Relaxed structures: TiSi2

In strained TiSi2, one Si atom in 24 was replaced by As, In or Sn. All runs used one cell of 36 atoms, in which the atoms and the lattice normal to the strained plane relaxed.

As substituting for Si in TiSi2 (Fddd), under +2.4% of biaxial strain in the (001) plane, 1 in 24, relaxed in PBE:
36
Lattice="7.3171 -4.253 0 0.0033 0.0057 8.5153 -3.7061 -6.3763 4.252" pbc="T T T"
Si 2.431 -5.664 2.137
Ti 4.876 -4.255 2.128
Ti -0.028 -4.246 2.128
Si 2.406 -2.819 2.128
Si 0.03 -1.438 2.128
Si 4.886 -7.029 2.184
Ti 4.846 -8.502 4.254
Si 2.384 -7.071 4.254
Si -0.011 -5.679 4.254
Si 4.875 -5.659 4.28
Ti 2.418 -4.249 4.261
Si -0.034 -2.82 4.258
Si 4.789 -2.843 4.26
Si 2.459 -1.428 4.256
Si 3.586 -9.267 6.324
Si 1.185 -7.809 6.371
Ti -1.265 -6.374 6.379
Ti 3.631 -6.374 6.399
Si 6.083 -4.952 6.386
Si 1.169 -4.947 6.389
Si -1.196 -3.561 6.375
Si 3.658 -3.543 6.386
Ti 1.211 -2.121 6.386
Ti 3.614 -10.618 8.508
As 3.667 -7.813 8.511
Ti 1.214 -6.387 8.511
Ti 6.078 -6.38 8.515
Si -1.215 -4.976 8.511
Si 3.609 -4.872 8.511
Si 6.099 -3.553 8.491
Si 1.227 -3.548 8.515
Si 1.203 -0.692 8.513
Ti 2.399 -8.494 10.624
Si -0.06 -7.061 10.634
Si -2.435 -5.692 10.648
Ti -0.049 -8.492 12.762

In substituting for Si in TiSi2 (Fddd), under +2.4% of biaxial strain in the (001) plane, 1 in 24, relaxed in PBE:
36
Lattice="7.3171 -4.253 0 0.0008 0.0014 8.5834 -3.7074 -6.3784 4.2903" pbc="T T T"
Ti 4.859 -4.246 2.146
Si 2.413 -2.824 2.146
Si 0.051 -1.451 2.146
Si 4.933 -7.016 2.224
Ti -0.038 -8.508 4.294
Si -2.494 -7.068 4.283
Si 2.403 -7.085 4.291
Si -0.016 -5.679 4.291
Si 4.893 -5.648 4.287
Ti -2.468 -4.254 4.291
Ti 2.431 -4.26 4.287
Si -0.036 -2.838 4.298
Si 4.831 -2.816 4.306
Si 2.463 -1.442 4.3
Ti 0.015 -0.07 4.288
Ti 3.618 -6.296 6.348
Si 3.595 -9.318 6.358
Ti -1.246 -6.388 6.442
Si 1.162 -4.935 6.428
Si 6.057 -4.942 6.437
Si -1.265 -3.545 6.449
Si 3.656 -3.546 6.437
Ti 1.19 -2.112 6.437
Si 1.22 -7.801 6.451
In 3.643 -7.805 8.582
Ti 1.117 -6.337 8.582
Si -1.218 -4.98 8.582
Si 3.603 -4.928 8.569
Si 1.238 -3.55 8.575
Si 6.094 -3.58 8.588
Ti -1.166 -2.102 8.587
Si -0.079 -7.07 10.737
Si 2.44 -5.702 10.714
Si -2.488 -5.649 10.716
Ti -0.008 -4.258 10.723
Ti 2.319 -8.531 10.817

Sn substituting for Si in TiSi2 (Fddd), under +2.4% of biaxial strain in the (001) plane, 1 in 24, relaxed in PBE:
36
Lattice="7.3171 -4.253 0 0.0006 0.001 8.5764 -3.7075 -6.3786 4.2872" pbc="T T T"
Ti -0.012 -4.257 2.144
Ti 4.864 -4.249 2.144
Si 2.41 -2.823 2.144
Si 0.053 -1.453 2.144
Si 4.943 -7.01 2.231
Ti -0.046 -8.503 4.289
Si 2.397 -7.082 4.288
Si -0.014 -5.681 4.288
Si 4.886 -5.643 4.294
Ti -2.467 -4.255 4.288
Ti 2.423 -4.256 4.286
Si -0.035 -2.832 4.294
Si 4.797 -2.83 4.3
Si 2.462 -1.44 4.293
Ti 0.012 -0.055 4.283
Si 3.595 -9.33 6.344
Si 1.205 -7.804 6.436
Ti -1.25 -6.387 6.432
Ti 3.617 -6.306 6.362
Si 1.16 -4.937 6.426
Si 6.065 -4.947 6.432
Si -1.238 -3.548 6.433
Si 3.651 -3.544 6.432
Ti 1.196 -2.117 6.432
Sn 3.65 -7.81 8.576
Ti 1.141 -6.351 8.576
Si -1.199 -4.991 8.576
Si 3.598 -4.893 8.564
Si 1.235 -3.551 8.571
Si 6.087 -3.577 8.571
Ti -1.181 -2.108 8.581
Si -0.078 -7.068 10.725
Si -2.473 -5.671 10.718
Si 2.434 -5.688 10.715
Ti 2.327 -8.526 10.789
Si -2.5 -7.071 12.858
